Relaxed structures: Ca2Al2O5

In Ca2Al2O5, one Al atom in 8 (4-fold site) was replaced by Na or Rh. All runs used one cell of 36 atoms, in which the atoms and the lattice relaxed.

Na substituting for Al (4-fold site) in Ca2Al2O5 (Ima2), 1 in 8, spin-polarized, relaxed in r2SCAN:
36
Lattice="0 -5.387 -5.2636 0 5.3069 -5.1808 7.4498 -2.6535 2.5904" pbc="T T T"
O 3.725 -2.153 -8.121
O 2.166 0.198 -7.901
Al 3.725 -0.525 -7.527
O 0.107 -1.391 -6.602
O 7.343 -1.391 -6.602
O 3.725 -0.631 -5.713
Ca 1.553 0.083 -5.376
Ca 5.897 0.083 -5.376
O 2.139 -2.971 -5.283
O 5.311 -2.971 -5.283
Al 0.25 -2.741 -5.315
Al 7.2 -2.741 -5.315
O 1.65 2.426 -5.256
Ca 1.711 -5.345 -5.158
Ca 5.739 -5.345 -5.158
Al 3.725 -2.265 -4.975
Na 3.725 2.784 -5.033
O 0.249 -1.41 -4.026
O 7.201 -1.41 -4.026
O 3.725 -1.997 -3.19
O 2.104 0.296 -2.928
O 5.345 0.296 -2.928
O 5.284 -5.109 -2.721
Ca 1.627 -2.882 -2.662
Ca 5.823 -2.882 -2.662
Al 0.205 -0.009 -2.699
Al 7.245 -0.009 -2.699
Ca 1.601 2.615 -2.723
Ca 5.849 2.615 -2.723
Al 3.725 -0.338 -2.474
O 0.221 -1.355 -1.396
O 7.229 -1.355 -1.396
O 0.058 1.336 -1.344
O 7.392 1.336 -1.344
O 3.725 -0.492 -0.734
O 5.8 -2.881 -0.075

Na substituting for Al (4-fold site) in Ca2Al2O5 (Ima2), 1 in 8, spin-polarized, relaxed in PBEsol:
36
Lattice="0 -5.3846 -5.2251 0 5.3281 -5.167 7.433 -2.6641 2.5835" pbc="T T T"
O 3.716 -2.147 -8.066
O 2.148 0.224 -7.866
Al 3.716 -0.506 -7.489
O 0.117 -1.378 -6.565
O 7.316 -1.378 -6.565
O 3.716 -0.619 -5.67
Al 0.233 -2.733 -5.281
Al 7.2 -2.733 -5.281
Ca 1.562 0.112 -5.334
Ca 5.871 0.112 -5.334
O 2.126 -2.982 -5.248
O 5.307 -2.982 -5.248
O 1.67 2.414 -5.245
Ca 1.708 -5.331 -5.127
Ca 5.725 -5.331 -5.127
Al 3.716 -2.268 -4.951
O 0.252 -1.404 -4.002
O 7.181 -1.404 -4.002
O 3.716 -2.004 -3.155
O 2.092 0.305 -2.918
O 5.341 0.305 -2.918
O 5.285 -5.104 -2.699
Al 0.176 -0.007 -2.686
Al 7.257 -0.007 -2.686
Ca 1.606 2.6 -2.737
Ca 5.827 2.6 -2.737
Ca 1.631 -2.877 -2.624
Ca 5.802 -2.877 -2.624
Al 3.716 -0.327 -2.464
O 0.227 -1.352 -1.387
O 7.206 -1.352 -1.387
O 0.036 1.341 -1.343
O 7.397 1.341 -1.343
O 3.716 -0.453 -0.715
O 5.763 -2.914 -0.078
Na 3.716 -2.494 0.132

Na substituting for Al (4-fold site) in Ca2Al2O5 (Ima2), 1 in 8, spin-polarized, relaxed in r2SCAN+D3(BJ)-ATM:
36
Lattice="0 -5.3685 -5.2471 0 5.2884 -5.1643 7.4374 -2.6442 2.5821" pbc="T T T"
O 3.719 -2.153 -8.09
O 2.159 0.192 -7.878
Al 3.719 -0.524 -7.504
O 0.106 -1.387 -6.581
O 7.331 -1.387 -6.581
O 3.719 -0.622 -5.691
Ca 1.551 0.083 -5.358
Ca 5.886 0.083 -5.358
O 2.134 -2.959 -5.268
O 5.303 -2.959 -5.268
Al 0.246 -2.732 -5.298
Al 7.191 -2.732 -5.298
O 1.65 2.422 -5.241
Ca 1.706 -5.33 -5.144
Ca 5.731 -5.33 -5.144
Al 3.719 -2.258 -4.961
Na 3.719 2.771 -5.018
O 0.247 -1.404 -4.012
O 7.191 -1.404 -4.012
O 3.719 -1.995 -3.177
O 2.101 0.295 -2.922
O 5.336 0.295 -2.922
O 5.279 -5.096 -2.714
Ca 1.625 -2.87 -2.653
Ca 5.812 -2.87 -2.653
Al 0.204 -0.009 -2.691
Al 7.233 -0.009 -2.691
Ca 1.598 2.608 -2.713
Ca 5.84 2.608 -2.713
Al 3.719 -0.335 -2.467
O 0.224 -1.35 -1.391
O 7.214 -1.35 -1.391
O 0.058 1.329 -1.34
O 7.379 1.329 -1.34
O 3.719 -0.488 -0.729
O 5.787 -2.866 -0.077

Na substituting for Al (4-fold site) in Ca2Al2O5 (Ima2), 1 in 8, spin-polarized, relaxed in HSE06:
36
Lattice="0 -5.4127 -5.3178 0 5.2826 -5.1833 7.4159 -2.6413 2.5917" pbc="T T T"
O 3.708 -2.189 -8.2
O 2.145 0.135 -7.937
Al 3.708 -0.577 -7.567
O 0.113 -1.442 -6.628
O 7.303 -1.442 -6.628
O 3.708 -0.665 -5.759
Ca 1.52 0.033 -5.408
Ca 5.896 0.033 -5.408
O 2.13 -2.992 -5.297
O 5.286 -2.992 -5.297
Al 0.237 -2.784 -5.34
Al 7.179 -2.784 -5.341
O 1.64 2.454 -5.329
Ca 1.697 -5.369 -5.2
Ca 5.719 -5.369 -5.2
Al 3.708 -2.28 -4.992
O 0.249 -1.446 -4.028
O 7.167 -1.446 -4.028
O 3.708 -1.986 -3.212
O 2.102 0.33 -3.022
O 5.314 0.33 -3.022
O 5.271 -5.148 -2.754
Ca 1.618 -2.922 -2.72
Ca 5.798 -2.922 -2.72
Al 0.257 -0.044 -2.7
Al 7.159 -0.044 -2.7
Ca 1.576 2.618 -2.681
Ca 5.84 2.618 -2.681
Al 3.708 -0.313 -2.517
O 0.338 -1.411 -1.372
O 7.078 -1.411 -1.372
O 0.087 1.288 -1.327
O 7.329 1.288 -1.327
O 3.708 -0.41 -0.782
O 5.776 -2.828 -0.146
Na 3.708 -2.425 0.11

Rh substituting for Al (4-fold site) in Ca2Al2O5 (Ima2), 1 in 8, spin-polarized, relaxed in r2SCAN:
36
Lattice="0 -5.3148 -5.1981 0 5.3469 -5.2311 7.4198 -2.6735 2.6155" pbc="T T T"
O 3.71 -2.091 -8.201
O 2.145 0.266 -7.931
Al 3.71 -0.426 -7.553
O 0.11 -1.304 -6.564
O 7.309 -1.304 -6.564
O 3.71 -0.63 -5.756
O 2.108 -2.908 -5.278
O 5.312 -2.908 -5.278
Al 0.163 -2.661 -5.264
Al 7.256 -2.661 -5.264
Ca 1.546 0.141 -5.298
Ca 5.873 0.141 -5.298
O 1.854 2.491 -5.252
Ca 1.612 -5.253 -5.142
Ca 5.808 -5.253 -5.142
Al 3.71 -2.24 -4.97
O 0.167 -1.336 -3.972
O 7.252 -1.336 -3.972
O 0.012 4.018 -3.971
O 3.71 -1.981 -3.193
O 2.104 0.303 -2.856
O 5.316 0.303 -2.856
O 5.274 -5.081 -2.7
Al 0.124 0.023 -2.671
Al 7.296 0.023 -2.671
Ca 1.555 2.601 -2.728
Ca 5.865 2.601 -2.728
Ca 1.594 -2.809 -2.608
Ca 5.826 -2.809 -2.608
Al 3.71 -0.339 -2.504
O 0.188 -1.316 -1.363
O 7.231 -1.316 -1.363
O 3.71 -0.579 -0.726
O 5.565 -2.856 -0.021
Rh 3.71 -2.402 0.108
O 7.408 -1.329 1.26

Rh substituting for Al (4-fold site) in Ca2Al2O5 (Ima2), 1 in 8, spin-polarized, relaxed in PBEsol:
36
Lattice="0 -5.3146 -5.1998 0 5.3494 -5.2355 7.3707 -2.6747 2.6178" pbc="T T T"
O 3.685 -2.105 -8.181
O 2.111 0.27 -7.946
Al 3.685 -0.418 -7.56
O 0.119 -1.3 -6.565
O 7.252 -1.3 -6.565
O 3.685 -0.622 -5.76
O 2.085 -2.925 -5.291
O 5.286 -2.925 -5.291
Al 0.127 -2.659 -5.266
Al 7.243 -2.659 -5.266
Ca 1.538 0.149 -5.288
Ca 5.832 0.149 -5.288
O 1.848 2.486 -5.264
Ca 1.606 -5.245 -5.154
Ca 5.765 -5.245 -5.154
Al 3.685 -2.247 -4.986
O 0.161 -1.334 -3.972
O 7.21 -1.334 -3.972
O 0.032 4.018 -3.977
O 3.685 -1.988 -3.203
O 2.082 0.316 -2.867
O 5.289 0.316 -2.867
O 5.26 -5.08 -2.71
Al 0.118 0.025 -2.674
Al 7.253 0.025 -2.674
Ca 1.535 2.594 -2.718
Ca 5.835 2.594 -2.718
Ca 1.584 -2.807 -2.614
Ca 5.786 -2.807 -2.614
Al 3.685 -0.342 -2.508
O 0.196 -1.313 -1.364
O 7.174 -1.313 -1.364
O 3.685 -0.587 -0.729
O 5.522 -2.863 -0.028
Rh 3.685 -2.388 0.17
O 7.339 -1.332 1.259

Rh substituting for Al (4-fold site) in Ca2Al2O5 (Ima2), 1 in 8, spin-polarized, relaxed in r2SCAN+D3(BJ)-ATM:
36
Lattice="0 -5.3002 -5.1828 0 5.3307 -5.2141 7.4057 -2.6653 2.607" pbc="T T T"
O 3.703 -2.09 -8.173
O 2.138 0.262 -7.907
Al 3.703 -0.425 -7.53
O 0.11 -1.301 -6.544
O 7.296 -1.301 -6.544
O 3.703 -0.624 -5.735
O 2.104 -2.9 -5.266
O 5.302 -2.9 -5.266
Ca 1.544 0.139 -5.281
Ca 5.862 0.139 -5.281
Al 0.158 -2.654 -5.248
Al 7.247 -2.654 -5.248
O 1.85 2.482 -5.237
Ca 1.609 -5.238 -5.129
Ca 5.797 -5.238 -5.129
Al 3.703 -2.236 -4.957
O 0.168 -1.333 -3.96
O 7.238 -1.333 -3.96
O 0.014 4.006 -3.958
O 3.703 -1.979 -3.18
O 2.099 0.302 -2.847
O 5.307 0.302 -2.847
O 5.268 -5.069 -2.693
Al 0.123 0.023 -2.663
Al 7.283 0.023 -2.663
Ca 1.552 2.594 -2.716
Ca 5.854 2.594 -2.716
Ca 1.591 -2.8 -2.6
Ca 5.814 -2.8 -2.6
Al 3.703 -0.337 -2.495
O 0.189 -1.312 -1.359
O 7.217 -1.312 -1.359
O 3.703 -0.575 -0.72
O 5.556 -2.848 -0.023
Rh 3.703 -2.4 0.105
O 7.391 -1.325 1.256

Rh substituting for Al (4-fold site) in Ca2Al2O5 (Ima2), 1 in 8, spin-polarized, relaxed in HSE06:
36
Lattice="0 -5.3185 -5.2055 0 5.3571 -5.2451 7.3986 -2.6785 2.6226" pbc="T T T"
O 3.699 -2.081 -8.216
O 2.14 0.278 -7.953
Al 3.699 -0.414 -7.567
O 0.111 -1.301 -6.578
O 7.287 -1.301 -6.578
O 3.699 -0.627 -5.775
O 2.101 -2.908 -5.299
O 5.297 -2.908 -5.299
Al 0.141 -2.659 -5.274
Al 7.258 -2.659 -5.274
Ca 1.541 0.146 -5.295
Ca 5.858 0.146 -5.295
O 1.868 2.494 -5.284
Ca 1.613 -5.247 -5.167
Ca 5.786 -5.247 -5.167
Al 3.699 -2.235 -4.988
O 0.16 -1.334 -3.981
O 7.239 -1.334 -3.981
O 0.03 4.026 -3.982
O 3.699 -1.978 -3.214
O 2.1 0.304 -2.852
O 5.299 0.304 -2.852
O 5.258 -5.079 -2.707
Al 0.106 0.025 -2.678
Al 7.293 0.025 -2.678
Ca 1.543 2.592 -2.712
Ca 5.856 2.592 -2.712
Ca 1.588 -2.807 -2.621
Ca 5.811 -2.807 -2.621
Al 3.699 -0.351 -2.495
O 0.178 -1.313 -1.367
O 7.22 -1.313 -1.367
O 3.699 -0.61 -0.729
O 5.531 -2.863 -0.039
Rh 3.699 -2.412 0.178
O 7.368 -1.331 1.263
